Relaxed structures: Cs2GeCl6

Films of Cs2GeCl6 with (111) faces were cut to different thicknesses. Each has the bulk's composition, and bare surfaces. The in-plane lattice was held at the bulk's, and all atoms relaxed.

Cs2GeCl6 (Fm-3m), relaxed in PBEsol (GPAW):
{"group": "Fm-3m", "cell": {"a": 10.164}, "sites": [["Cl", "24e", 0, 0, 0.2275], ["Cs", "8c", 0.25, 0.25, 0.25], ["Ge", "4a", 0, 0, 0]]}

The (111) surface of Cs2GeCl6 (Fm-3m), 5.9 Å film, relaxed in PBEsol (GPAW):
9
Lattice="7.1861 0 0 -3.5931 6.2234 0 0 0 15.9464" pbc="T T F"
Cs 0 0 6.616
Cl -1.637 3.204 6.637
Cl 1.637 3.204 6.637
Cl 0 6.039 6.637
Ge 0 4.149 7.973
Cs 3.593 2.074 9.33
Cl 0 2.259 9.31
Cl -1.637 5.094 9.31
Cl 1.637 5.094 9.31

The (111) surface of Cs2GeCl6 (Fm-3m), 11.8 Å film, relaxed in PBEsol (GPAW):
18
Lattice="7.1861 0 0 -3.5931 6.2234 0 0 0 21.8391" pbc="T T F"
Cs 0 0 6.605
Cl -1.642 3.201 6.617
Cl 1.642 3.201 6.617
Cl 0 6.045 6.617
Ge 0 4.149 7.924
Cl 0 2.266 9.289
Cl -1.631 5.09 9.289
Cl 1.631 5.09 9.289
Cs 3.593 2.074 9.451
Cs 0 4.149 12.388
Cl 1.962 1.133 12.55
Cl 5.224 1.133 12.55
Cl 3.593 3.957 12.55
Ge 3.593 2.074 13.915
Cs 0 0 15.234
Cl 3.593 0.179 15.223
Cl 1.951 3.022 15.223
Cl 5.235 3.022 15.223

The (111) surface of Cs2GeCl6 (Fm-3m), 17.7 Å film, relaxed in PBEsol (GPAW):
27
Lattice="7.1861 0 0 -3.5931 6.2234 0 0 0 27.7319" pbc="T T F"
Cs 0 0 6.588
Cl -1.642 3.201 6.598
Cl 1.642 3.201 6.598
Cl 0 6.045 6.598
Ge 0 4.149 7.906
Cl 0 2.266 9.271
Cl -1.631 5.09 9.271
Cl 1.631 5.09 9.271
Cs 3.593 2.074 9.434
Cs 0 4.149 12.369
Cl 1.958 1.13 12.53
Cl 5.228 1.13 12.53
Cl 3.593 3.963 12.53
Ge 3.593 2.074 13.866
Cl 3.593 0.186 15.202
Cl 1.958 3.019 15.202
Cl 5.228 3.019 15.202
Cs 0 0 15.363
Cs 3.593 2.074 18.298
Cl 0 1.883 18.461
Cl -1.963 5.282 18.461
Cl 1.963 5.282 18.461
Ge 0 0 19.826
Cl 1.642 0.948 21.134
Cl 5.544 0.948 21.134
Cs 0 4.149 21.144
Cl 3.593 4.328 21.134
